NbWCrSi6 (I4mm)

This crystal was built from NbWMoSi6 (I4mm; itself made from WSi2 by substitution) by replacing Mo by Cr.

Structure relaxed by PBE in the program VASP. Relaxed separately: the machine-learned potential PET-OMat-S.

Computing times, on virtual CPUs of a shared server
Method | k-points | One run
PBE (VASP) | 10×10×10 | 2.4 min on 2 CPUs
PET-OMat-S | n/a | under 1 s on 1 CPU
One run is the wall time to compute the 9-atom cell from scratch, at fixed geometry with those k-points, plus any analysis of its bands, orbitals and charges, which differs between methods.

The density of states is a broadened average over interpolated bands, and can be 20% or more from the value at the Fermi level itself. The properties listed below are for a state with no moment on Cr.

Tetragonal, I4mm (No. 107), with a = 3.201 Å, c = 23.685 Å
Si 2a (0, 0, 0.8926), 2a (0, 0, 0.7803), 2a (0, 0, 0.2240), 2a (0, 0, 0.1051), 2a (0, 0, 0.5505), 2a (0, 0, 0.4476)
Nb 2a (0, 0, 0.6651)
Cr 2a (0, 0, 0.9982)
W 2a (0, 0, 0.3365)

At 0 K, PET-OMat-S finds no imaginary vibration in a supercell of 36 atoms.

Property | PBE | PET-OMat-S
Formation energy (eV/atom) | −0.368 | −0.359
Volume per atom (Å³) | 13.49 | 13.51
Bulk modulus (GPa) | n/a | 188
Density of states at E_F (states/eV per atom) | 0.25 | n/a

It has no band gap in PBE, and the states at the Fermi level are mainly Cr d, Nb d and W d.